Tetragonal Cd2GeTe4 from first principles

This crystal was built from Hg2GeTe4 (I-42m) by replacing Hg by Cd.

The geometry is from r2SCAN (VASP, 500 eV cutoff) under symmetry constraints. Values from the hybrid HSE06 (VASP) and PBEsol (GPAW) follow a separate relaxation.

Computing times, on virtual CPUs of a shared Intel Xeon server
Method | k-points | One run
r2SCAN (VASP) | 5×5×5 | not given
r2SCAN (GPAW) | 5×5×5 | 2.8 min on 2 CPUs
PBEsol (GPAW) | 5×5×5 | 92 s on 2 CPUs
GLLB-SC (GPAW) | 5×5×5 | 60 s on 2 CPUs
TASK (GPAW) | 5×5×5 | 2.5 min on 2 CPUs
DD-r2SCANH (VASP) | 3×3×3 | not given
HSE06 (VASP) | 3×3×3 | not given
One run is the wall time to compute the 7-atom cell from scratch, at fixed geometry with those k-points, plus any analysis of its bands, orbitals and charges, which differs between methods. One run of DD-r2SCANH (VASP) leaves out the run for its permittivity. Semilocal runs correct the energies, forces and stresses of HSE06 (VASP) for a coarse k-mesh, and a single run's time leaves them out.

Spin-orbit coupling is left out of the properties listed below, though the crystal holds Te. The HSE06 k-mesh is coarse, which can put its gap about 0.05 eV off.

The crystal is tetragonal (I-42m). Its primitive cell in POSCAR format:
Cd2GeTe4
1.0
3.2779 3.2779 5.7875
3.2779 -3.2779 5.7875
6.5558 0 0
Ge Te Cd
1 4 2
Direct
0 0 0
0.1388 0.6459 0.8612
0.3541 0.8612 0.1388
0.6459 0.1388 0.3541
0.8612 0.3541 0.6459
0.25 0.25 0.25
0.75 0.75 0.75

Cd has 4 Te at 2.84 Å; Ge has 4 Te at 2.60 Å.

Property | Method and value
Band gap (eV) | r2SCAN gives 1.38, HSE06 gives 1.93, PBEsol gives 0.86
Formation energy (eV/atom) | r2SCAN gives −0.328, HSE06 gives −0.346, PBEsol gives −0.191
Volume per atom (Å³) | r2SCAN gives 35.53, HSE06 gives 35.70, PBEsol gives 33.47
Bulk modulus (GPa) | r2SCAN gives 25, PBEsol gives 25
Harmonic-mean electron mass (m_e) | r2SCAN gives 0.754
Harmonic-mean hole mass (m_e) | PBEsol gives 0.21

In r2SCAN the gap is indirect; the valence edge is mainly Te p; the conduction edge is mainly Te p and Ge s. VdW-DF-cx in the program VASP disagrees on the harmonic-mean electron mass, giving 0.148 m_e. Local-orbital PBEsol in the program GPAW disagrees on the harmonic-mean electron mass, giving 0.157 m_e.

At 0 K, PBEsol finds no imaginary vibration at the zone centre.